Relaxed structures: CsFeS2O8

One point defect at a time was put into CsFeS2O8: O vacancy (2-fold site); S vacancy. The perfect cell has 36 atoms. Its lattice was held, and the atoms relaxed.

CsFeS2O8 (P-3), spin-polarized, not the ground state, relaxed in HSE06:
{"group": "P-3", "cell": {"a": 4.947, "c": 8.946}, "sites": [["Cs", "1a", 0, 0, 0], ["Fe", "1b", 0, 0, 0.5], ["O", "2d", "1/3", "2/3", 0.8492], ["O", "6g", 0.0857, 0.3605, 0.6316], ["S", "2d", "1/3", "2/3", 0.6874]]}

CsFeS2O8 (P-3), spin-polarized, not the ground state, relaxed in PBEsol:
{"group": "P-3", "cell": {"a": 4.935, "c": 8.731}, "sites": [["Cs", "1a", 0, 0, 0], ["Fe", "1b", 0, 0, 0.5], ["O", "2d", "1/3", "2/3", 0.1406], ["O", "6g", 0.0767, 0.7175, 0.3655], ["S", "2d", "1/3", "2/3", 0.3082]]}

CsFeS2O8 (P-3), spin-polarized, not the ground state, relaxed in r2SCAN+rVV10:
{"group": "P-3", "cell": {"a": 4.879, "c": 8.644}, "sites": [["Cs", "1a", 0, 0, 0], ["Fe", "1b", 0, 0, 0.5], ["O", "2d", "1/3", "2/3", 0.1383], ["O", "6g", 0.0699, 0.7093, 0.3642], ["S", "2d", "1/3", "2/3", 0.3063]]}

A neutral O vacancy (2-fold site) in CsFeS2O8 (P-3), 36-atom cell, spin-polarized, not the ground state, relaxed in HSE06:
35
Lattice="-7.4205 4.2842 0 -7.4205 -4.2842 0 -2.4735 4.2842 8.9458" pbc="T T T"
Cs -9.824 -0.087 0.1
Cs -5.026 -0.067 0.173
O -9.88 2.869 1.31
O -4.989 2.91 1.343
O -7.557 -1.819 1.531
S -9.852 2.936 2.756
S -4.966 2.919 2.79
S -7.436 -1.667 2.994
O -6.02 -1.113 3.231
O -8.474 3.303 3.185
O -10.79 3.973 3.234
O -11.012 -1.106 3.265
O -10.225 1.632 3.329
O -5.44 1.625 3.313
O -5.858 4.001 3.291
O -8.34 -0.477 3.367
Fe -4.979 -0.01 4.415
Fe -9.841 0.016 4.458
Fe -7.363 4.232 4.531
O -8.994 4.747 5.444
O -11.476 0.407 5.606
O -6.522 0.374 5.643
O -13.748 1.229 5.6
O -11.275 5.477 5.611
O -8.783 1.205 5.706
O -6.934 2.749 5.698
O -11.902 2.778 5.653
O -2.064 2.797 5.752
S -12.372 1.457 6.122
S -9.91 5.71 6.106
S -7.404 1.419 6.186
O -9.849 5.54 7.542
O -12.404 1.426 7.569
O -7.368 1.413 7.631
Cs -2.486 4.21 8.797

A neutral O vacancy (2-fold site) in CsFeS2O8 (P-3), 36-atom cell, spin-polarized, not the ground state, relaxed in PBEsol:
35
Lattice="-7.4027 4.2739 0 -7.4027 -4.2739 0 -2.4676 4.2739 8.7309" pbc="T T T"
Cs -9.808 -0.081 0.087
Cs -5.004 -0.058 0.166
O -9.861 2.86 1.188
O -4.985 2.902 1.223
O -7.548 -1.806 1.408
S -9.833 2.932 2.649
S -4.957 2.911 2.686
S -7.424 -1.652 2.884
O -5.978 -1.128 3.123
O -8.426 3.255 3.08
O -10.745 4.014 3.125
O -10.96 -1.135 3.156
O -10.259 1.63 3.229
O -5.466 1.613 3.212
O -5.83 4.027 3.193
O -8.31 -0.418 3.253
Fe -9.82 0.025 4.341
Fe -4.961 -0.012 4.313
Fe -7.34 4.19 4.441
O -8.984 4.699 5.32
O -6.526 0.325 5.534
O -11.464 0.37 5.501
O -13.744 1.259 5.475
O -11.269 5.5 5.502
O -8.788 1.239 5.603
O -6.863 2.737 5.612
O -11.836 2.778 5.55
O -2.008 2.797 5.631
S -12.35 1.451 6.011
S -9.881 5.699 5.99
S -7.387 1.401 6.088
O -9.814 5.525 7.441
O -12.399 1.419 7.473
O -7.35 1.388 7.548
Cs -2.489 4.189 8.564

A neutral O vacancy (2-fold site) in CsFeS2O8 (P-3), 36-atom cell, spin-polarized, not the ground state, relaxed in r2SCAN:
35
Lattice="-7.3812 4.2615 0 -7.3812 -4.2615 0 -2.4604 4.2615 8.7963" pbc="T T T"
Cs -9.772 -0.077 0.095
Cs -5.007 -0.061 0.16
O -9.836 2.858 1.225
O -4.958 2.89 1.263
O -7.528 -1.84 1.47
S -9.807 2.923 2.677
S -4.939 2.899 2.716
S -7.403 -1.669 2.935
O -8.411 3.245 3.11
O -5.963 -1.159 3.171
O -10.932 -1.144 3.198
O -10.227 1.623 3.247
O -5.457 1.612 3.237
O -10.717 3.994 3.158
O -5.803 4.015 3.215
O -8.273 -0.436 3.29
Fe -4.951 -0.01 4.348
Fe -9.793 0.026 4.381
Fe -7.322 4.221 4.449
O -8.972 4.678 5.368
O -11.434 0.373 5.538
O -13.696 1.262 5.53
O -11.238 5.495 5.532
O -6.511 0.337 5.564
O -8.755 1.249 5.62
O -6.845 2.739 5.62
O -11.795 2.768 5.594
O -1.998 2.78 5.661
S -9.858 5.683 6.024
S -7.363 1.419 6.106
S -12.308 1.45 6.057
O -12.346 1.414 7.509
O -9.801 5.518 7.467
O -7.329 1.408 7.557
Cs -2.47 4.171 8.627

A neutral O vacancy (2-fold site) in CsFeS2O8 (P-3), 36-atom cell, spin-polarized, not the ground state, relaxed in r2SCAN+rVV10:
35
Lattice="-7.319 4.2256 0 -7.319 -4.2256 0 -2.4397 4.2256 8.6442" pbc="T T T"
Cs -9.685 -0.073 0.094
Cs -4.978 -0.062 0.148
O -9.762 2.837 1.147
O -4.907 2.857 1.188
O -7.475 -1.852 1.415
S -9.729 2.902 2.596
S -4.896 2.871 2.64
S -7.343 -1.67 2.876
O -8.327 3.199 3.028
O -10.825 -1.164 3.129
O -5.893 -1.191 3.107
O -10.619 3.989 3.081
O -5.737 4.008 3.131
O -8.184 -0.416 3.22
O -10.173 1.609 3.168
O -5.445 1.596 3.163
Fe -9.712 0.032 4.306
Fe -4.911 -0.009 4.276
Fe -7.26 4.207 4.358
O -8.916 4.604 5.294
O -11.351 0.346 5.463
O -6.47 0.315 5.484
O -13.596 1.279 5.462
O -8.695 1.273 5.533
O -11.666 2.749 5.531
O -6.756 2.727 5.534
O -11.162 5.479 5.451
O -1.945 2.753 5.57
S -9.777 5.635 5.942
S -12.204 1.439 5.989
S -7.298 1.419 6.021
O -12.244 1.394 7.439
O -9.727 5.477 7.385
O -7.268 1.405 7.472
Cs -2.443 4.126 8.472

A neutral S vacancy in CsFeS2O8 (P-3), 36-atom cell, spin-polarized, not the ground state, relaxed in HSE06:
35
Lattice="-7.4205 4.2842 0 -7.4205 -4.2842 0 -2.4735 4.2842 8.9458" pbc="T T T"
Cs -14.837 0.035 0.108
O -9.879 2.832 1.328
O -4.949 2.853 1.315
O -7.447 -0.832 2.649
S -9.945 2.793 2.779
S -4.928 2.877 2.767
O -6.159 -0.954 2.891
O -10.95 -1.176 3.216
O -10.458 1.474 3.219
O -10.854 3.861 3.248
O -5.381 1.566 3.284
O -5.817 3.925 3.281
O -8.059 0.025 3.443
O -8.597 2.957 3.358
O -7.932 5.454 3.481
Fe -9.906 -0.021 4.444
Fe -5.014 0.027 4.429
Fe -7.528 4.24 4.424
O -12.036 2.64 5.38
O -1.996 2.65 5.507
O -11.474 0.316 5.618
O -6.989 2.678 5.598
O -11.275 5.395 5.647
O -6.509 0.326 5.723
O -8.818 1.095 5.697
O -9.007 4.564 5.768
O -6.36 5.302 5.761
S -12.395 1.386 6.076
S -9.904 5.684 6.127
S -7.443 1.4 6.156
O -12.252 1.558 7.513
O -7.445 1.454 7.61
O -9.93 5.823 7.574
Cs -7.323 4.371 8.793
Cs -12.44 4.353 8.872

A neutral S vacancy in CsFeS2O8 (P-3), 36-atom cell, spin-polarized, not the ground state, relaxed in PBEsol:
35
Lattice="-7.4027 4.2739 0 -7.4027 -4.2739 0 -2.4676 4.2739 8.7309" pbc="T T T"
Cs -14.795 0.079 0.155
O -9.825 2.835 1.207
O -4.939 2.848 1.195
O -7.436 -0.852 2.545
S -9.917 2.785 2.67
S -4.927 2.872 2.663
O -6.12 -0.974 2.783
O -10.913 -1.205 3.121
O -10.47 1.461 3.094
O -10.811 3.887 3.136
O -5.42 1.557 3.18
O -5.807 3.954 3.169
O -8.046 0.042 3.343
O -8.556 2.902 3.279
O -7.961 5.429 3.356
Fe -9.876 -0.031 4.328
Fe -5.002 0.027 4.322
Fe -7.523 4.209 4.313
O -11.983 2.634 5.243
O -1.939 2.65 5.393
O -11.463 0.276 5.494
O -6.932 2.687 5.479
O -11.258 5.411 5.536
O -6.506 0.297 5.61
O -8.824 1.129 5.581
O -6.378 5.31 5.643
O -8.983 4.516 5.667
S -12.372 1.376 5.952
S -7.427 1.406 6.041
S -9.867 5.674 6.019
O -12.218 1.557 7.402
O -7.425 1.463 7.509
O -9.89 5.816 7.48
Cs -7.302 4.361 8.596
Cs -12.401 4.345 8.664

A neutral S vacancy in CsFeS2O8 (P-3), 36-atom cell, spin-polarized, not the ground state, relaxed in r2SCAN:
35
Lattice="-7.3812 4.2615 0 -7.3812 -4.2615 0 -2.4604 4.2615 8.7963" pbc="T T T"
Cs -14.757 0.108 0.166
O -4.92 2.845 1.232
O -9.811 2.823 1.251
O -7.39 -0.857 2.564
S -9.888 2.775 2.705
S -4.911 2.859 2.691
O -6.089 -1.011 2.859
O -10.443 1.461 3.134
O -10.884 -1.213 3.153
O -5.405 1.548 3.195
O -10.767 3.873 3.181
O -5.782 3.933 3.202
O -8.019 0.039 3.335
O -8.53 2.886 3.3
O -7.96 5.412 3.372
Fe -7.503 4.212 4.336
Fe -9.853 -0.027 4.365
Fe -4.983 0.025 4.36
O -11.907 2.637 5.331
O -1.927 2.646 5.431
O -11.442 0.274 5.53
O -6.911 2.678 5.519
O -6.495 0.297 5.635
O -8.793 1.134 5.609
O -6.354 5.335 5.638
O -11.226 5.422 5.563
O -8.973 4.512 5.696
S -12.336 1.374 5.991
S -7.403 1.403 6.073
S -9.842 5.668 6.052
O -12.213 1.514 7.44
O -7.402 1.45 7.532
O -9.868 5.81 7.503
Cs -12.337 4.308 8.743
Cs -7.311 4.336 8.676

A neutral S vacancy in CsFeS2O8 (P-3), 36-atom cell, spin-polarized, not the ground state, relaxed in r2SCAN+rVV10:
35
Lattice="-7.319 4.2256 0 -7.319 -4.2256 0 -2.4397 4.2256 8.6442" pbc="T T T"
Cs -7.314 -4.063 0.187
O -9.721 2.805 1.175
O -4.882 2.831 1.153
O -7.32 -0.871 2.483
S -9.803 2.751 2.628
S -4.873 2.835 2.61
O -6.029 -1.047 2.81
O -10.383 1.446 3.051
O -5.39 1.529 3.106
O -3.461 2.995 3.076
O -10.663 3.864 3.107
O -5.725 3.922 3.128
O -7.952 0.051 3.224
O -8.444 2.834 3.228
O -7.937 5.36 3.29
Fe -9.766 -0.029 4.283
Fe -4.938 0.025 4.287
Fe -7.445 4.176 4.258
O -11.762 2.621 5.271
O -1.876 2.629 5.347
O -11.36 0.243 5.445
O -6.823 2.66 5.438
O -6.455 0.268 5.548
O -8.734 1.149 5.533
O -6.316 5.33 5.529
O -11.147 5.411 5.484
O -8.912 4.454 5.627
S -12.234 1.36 5.908
S -7.338 1.391 5.994
S -9.758 5.631 5.976
O -12.128 1.481 7.359
O -9.783 5.785 7.425
O -7.326 1.436 7.452
Cs -12.192 4.248 8.617
Cs -7.276 4.288 8.552
